Relaxed structures: GeSb2S4

One point defect at a time was put into GeSb2S4: Ge-on-Sb antisite (site 1 of 2); Sb vacancy (site 2 of 2); O interstitial. The perfect cell has 28 atoms. Its lattice was held, and the atoms relaxed.

A neutral Ge-on-Sb antisite (site 1 of 2) in GeSb2S4 (R3m), 28-atom cell, relaxed in r2SCAN+rVV10:
{"group": "R3m", "cell": {"a": 7.671, "c": 38.408}, "sites": [["Ge", "3a", 0, 0, 0.4308], ["Ge", "3a", 0, 0, 0.5688], ["Ge", "9b", 0.0022, 0.5011, 0.4324], ["S", "3a", 0, 0, 0.1299], ["S", "3a", 0, 0, 0.2904], ["S", "3a", 0, 0, 0.7106], ["S", "3a", 0, 0, 0.869], ["S", "9b", 0.1689, 0.3379, 0.4625], ["S", "9b", 0.1703, 0.3406, 0.6209], ["S", "9b", 0.1708, 0.3417, 0.0411], ["S", "9b", 0.1722, 0.3445, 0.2024], ["Sb", "3a", 0, 0, 0.9918], ["Sb", "9b", 0.0054, 0.5027, 0.0044], ["Sb", "9b", 0.1673, 0.3345, 0.9058]]}

A neutral Ge-on-Sb antisite (site 1 of 2) in GeSb2S4 (R3m), 28-atom cell, relaxed in rVV10:
{"group": "R3m", "cell": {"a": 7.852, "c": 38.19}, "sites": [["Ge", "3a", 0, 0, 0.0672], ["Ge", "3a", 0, 0, 0.9312], ["Ge", "9b", 0.167, 0.334, 0.3995], ["S", "3a", 0, 0, 0.2115], ["S", "3a", 0, 0, 0.3682], ["S", "3a", 0, 0, 0.6338], ["S", "3a", 0, 0, 0.7906], ["S", "9b", 0.0029, 0.5015, 0.3686], ["S", "9b", 0.0052, 0.5026, 0.2118], ["S", "9b", 0.0062, 0.5031, 0.7919], ["S", "9b", 0.0072, 0.5036, 0.6327], ["Sb", "3a", 0, 0, 0.5047], ["Sb", "9b", 0.0014, 0.5007, 0.9295], ["Sb", "9b", 0.1685, 0.3369, 0.8303]]}

A neutral Sb vacancy (site 2 of 2) in GeSb2S4 (R3m), 28-atom cell, relaxed in r2SCAN+rVV10:
27
Lattice="-3.8357 6.6436 0 -7.6714 0 0 3.8357 -2.2145 12.8028" pbc="T T T"
Sb -3.679 0.006 0.025
Sb -5.681 3.474 0.025
S -1.982 1.095 1.509
S -3.889 4.399 1.509
S -7.551 4.511 1.813
S -5.673 1.166 1.882
Sb -3.847 2.221 3.196
Sb -5.807 5.518 3.475
Sb -7.677 2.229 3.854
Sb -9.591 5.543 3.854
S -3.805 0.002 4.934
S -5.747 3.367 4.934
S 0.107 0.075 5.26
S -1.751 3.431 5.258
S -5.874 1.051 7.98
S -7.701 4.425 7.988
S -2.243 1.138 8.056
S -3.982 4.151 8.056
Ge -2.055 -1.174 9.059
Ge -4.168 2.035 9.132
Ge 1.936 -1.163 9.279
Ge -0.05 2.278 9.279
S -3.947 0.224 10.777
S -5.626 3.133 10.777
S 0.042 0.037 11.212
S -1.84 3.379 11.382
Sb -5.716 1.142 12.407

A neutral Sb vacancy (site 2 of 2) in GeSb2S4 (R3m), 28-atom cell, relaxed in rVV10:
27
Lattice="-3.9258 6.7997 0 -7.8517 0 0 3.9258 -2.2666 12.73" pbc="T T T"
Sb -3.731 0.028 0.022
Sb -5.779 3.574 0.022
S -2.014 1.137 1.657
S -3.96 4.507 1.657
S -5.824 1.184 1.799
S -7.782 4.586 1.755
Sb -3.944 2.269 3.297
Sb -5.911 5.667 3.609
Sb -7.826 2.301 3.751
Sb -9.784 5.691 3.751
S -3.937 -0.023 5.041
S -5.925 3.421 5.041
S -1.886 3.457 5.114
S 0.023 0.027 5.186
S -6.003 1.08 7.836
S -7.939 4.496 7.837
S -2.264 1.197 7.929
S -4.033 4.26 7.929
Ge -2.142 -1.223 9.033
Ge -4.267 2.082 9.018
Ge 1.903 -1.276 9.125
Ge -0.165 2.306 9.125
S -3.965 0.307 10.776
S -5.654 3.232 10.776
S 0.05 0.042 11.136
S -1.752 3.535 11.357
Sb -5.821 1.186 12.389

A neutral O interstitial in GeSb2S4 (R3m), 28-atom cell, relaxed in r2SCAN+rVV10:
{"group": "R3m", "cell": {"a": 7.671, "c": 38.408}, "sites": [["Ge", "3a", 0, 0, 0.4626], ["Ge", "9b", 0.1772, 0.3544, 0.7562], ["O", "3a", 0, 0, 0.5073], ["S", "3a", 0, 0, 0.123], ["S", "3a", 0, 0, 0.2902], ["S", "3a", 0, 0, 0.7073], ["S", "3a", 0, 0, 0.8714], ["S", "9b", 0.0059, 0.5029, 0.7083], ["S", "9b", 0.014, 0.507, 0.2915], ["S", "9b", 0.0453, 0.5227, 0.8718], ["S", "9b", 0.1671, 0.3343, 0.4536], ["Sb", "3a", 0, 0, 0.0016], ["Sb", "3a", 0, 0, 0.5575], ["Sb", "9b", 0.1677, 0.3354, 0.9103], ["Sb", "9b", 0.1689, 0.3379, 0.3351]]}

A neutral O interstitial in GeSb2S4 (R3m), 28-atom cell, relaxed in rVV10:
{"group": "R3m", "cell": {"a": 7.852, "c": 38.19}, "sites": [["Ge", "3a", 0, 0, 0.038], ["Ge", "9b", 0.0216, 0.5108, 0.0754], ["O", "3a", 0, 0, 0.9922], ["S", "3a", 0, 0, 0.2098], ["S", "3a", 0, 0, 0.3742], ["S", "3a", 0, 0, 0.6311], ["S", "3a", 0, 0, 0.792], ["S", "9b", 0.0021, 0.5011, 0.3779], ["S", "9b", 0.1688, 0.3375, 0.1252], ["S", "9b", 0.1726, 0.3451, 0.5426], ["S", "9b", 0.1876, 0.3751, 0.9629], ["Sb", "3a", 0, 0, 0.4993], ["Sb", "3a", 0, 0, 0.9409], ["Sb", "9b", 0.0021, 0.501, 0.9249], ["Sb", "9b", 0.0041, 0.5021, 0.4982]]}
